LaY3As4 (Pm-3m)

This crystal was modelled from YAs (Fm-3m) by replacing 25% of the Y by La in an ordered pattern.

PBEsol: plane-wave DFT (VASP), gave the structure

Computing times, on virtual CPUs of a shared server
Method | k-points | One run
PBEsol (VASP) | 6×6×6 | 1.9 min on 1 CPU
One run is the wall time to compute the 8-atom cell from scratch, at fixed geometry with those k-points, plus any analysis of its bands, orbitals and charges, which differs between methods.

The thermal expansion is from quasi-harmonic theory to first order, for the perfect crystal. Against 85 measured crystals, PBEsol's mean coefficient was typically 8% off in insulators and 12% in metals, mostly too low, and one time in ten a quarter off or more. The phonons were computed in supercells, with k-meshes of their own. The heat capacity is that of harmonic phonons and any free electrons at the static lattice, with the work of expansion. Against 97 measured crystals, PBEsol's heat capacity was typically 1.5% off, and one time in ten 5% or more. The entropy is that of harmonic phonons and any free electrons, at the static lattice. Against 85 measured crystals, PBEsol's entropy was typically 2% off, and one time in ten 6% or more. A random alloy would also have an entropy of mixing.

The crystal is cubic (Pm-3m). Its primitive cell in extended XYZ format, in Å:
8
Lattice="0 0 -5.8485 0 -5.8485 0 -5.8485 0 0" pbc="T T T"
As -2.924 -2.924 -2.924
As 0 0 -2.924
As 0 -2.924 0
As -2.924 0 0
La 0 0 0
Y -2.924 -2.924 0
Y -2.924 0 -2.924
Y 0 -2.924 -2.924

Property | PBEsol
Volume per atom (Å³) | 25.01
Mean linear thermal expansion coefficient at 300 K (10⁻⁶/K) | 10.0
Heat capacity at constant pressure at 300 K (J/(K·mol of atoms)) | 24.2
Entropy at 298.15 K (J/(K·mol of atoms)) | 35.2
Bulk modulus (GPa) | 79
Shear modulus (GPa) | 50

It has no band gap in PBEsol.

At 0 K, PBEsol finds no imaginary vibration at the zone centre. Its PBEsol energy of mixing from YAs and LaAs in the Fm-3m structure is +34 meV/atom.